Hexagonal RhCuAl6 from first principles

RhCuAl6 was derived from IrCuAl6 (P-6m2; itself made from IrAl3 by substitution) by replacing Ir by Rh.

r2SCAN: meta-GGA DFT (VASP), gave the structure
PET-OMat-S: machine-learned potential, relaxed for itself

Computing times, on virtual CPUs of a shared Intel Xeon server
Method | k-points | One run
r2SCAN (VASP) | 10×10×5 | not given
r2SCAN (GPAW) | 10×10×5 | 2.1 min on 8 CPUs
LAK (VASP) | 10×10×5 | not given
PET-OMat-S | n/a | under 1 s on 1 CPU
One run is the wall time to compute the 8-atom cell from scratch, at fixed geometry with those k-points, plus any analysis of its bands, orbitals and charges, which differs between methods.

A machine-learned potential finds that this structure, once disturbed, distorts and gains at least 64 meV per atom. The density of states is a broadened average over interpolated bands, and can be 20% or more from the value at the Fermi level itself.

The crystal is hexagonal (P-6m2). Its primitive cell in fractional coordinates:
a, b, c = 4.296, 4.296, 7.594 Å; α, β, γ = 90°, 90°, 120°
Al 0.6667 0.3333 0
Al 0.6667 0.3333 0.5
Al 0 0 0.3284
Al 0.3333 0.6667 0.826
Al 0.3333 0.6667 0.174
Al 0 0 0.6716
Cu 0.3333 0.6667 0.5
Rh 0 0 0

At 0 K, PET-OMat-S finds it unstable, with imaginary vibration at the zone centre (down to 144i cm⁻¹).

Formation energy (eV/atom): r2SCAN gives −0.306, PET-OMat-S gives −0.288
Volume per atom (Å³): r2SCAN gives 15.17, PET-OMat-S gives 15.64
Density of states at E_F (states/eV per atom): r2SCAN gives 0.32

It has no band gap in r2SCAN.